Crystal record: Hg8SSe4Te3 (P3m1)

This crystal was modelled from Cd8SSe4Te3 (P3m1; itself made from CdSe by substitution) by replacing Cd by Hg.

How was it computed?
The geometry is from PBE (VASP, 450 eV cutoff) under symmetry constraints. Values from the machine-learned potential PET-OMat-S follow a separate relaxation.

Computing times, on virtual CPUs of a shared server
Method | k-points | One run
PBE (VASP) | 7×7×1 | 3.5 min on 2 CPUs
PET-OMat-S | n/a | under 1 s on 1 CPU
One run is the wall time to compute the 16-atom cell from scratch, at fixed geometry with those k-points, plus any analysis of its bands, orbitals and charges, which differs between methods.

The formation energy's elemental references include the S8 molecule.

Where are the atoms?
The crystal is trigonal (P3m1). Its primitive cell in fractional coordinates:
a, b, c = 4.513, 4.513, 29.566 Å; α, β, γ = 90°, 90°, 120°
S 0.3333 0.6667 0.5982
Se 0.6667 0.3333 0.225
Se 0.3333 0.6667 0.3461
Se 0.6667 0.3333 0.7142
Se 0.3333 0.6667 0.8351
Hg 0.6667 0.3333 0.1337
Hg 0.3333 0.6667 0.2542
Hg 0.6667 0.3333 0.3757
Hg 0.3333 0.6667 0.5103
Hg 0.6667 0.3333 0.6219
Hg 0.3333 0.6667 0.7427
Hg 0.6667 0.3333 0.8642
Hg 0.3333 0.6667 0.9995
Te 0.3333 0.6667 0.0961
Te 0.6667 0.3333 0.4729
Te 0.6667 0.3333 0.9619

What does the calculation predict?
Property | Method and value
Formation energy (eV/atom) | PBE gives −0.154, PET-OMat-S gives −0.154
Volume per atom (Å³) | PBE gives 32.59, PET-OMat-S gives 32.60
Bulk modulus (GPa) | PET-OMat-S gives 38

It has no band gap in PBE. The force field Stillinger-Weber disagrees on the volume per atom, giving 29.69 Å³.

What is known of its stability?
At 0 K, PET-OMat-S finds no imaginary vibration in a supercell of 64 atoms.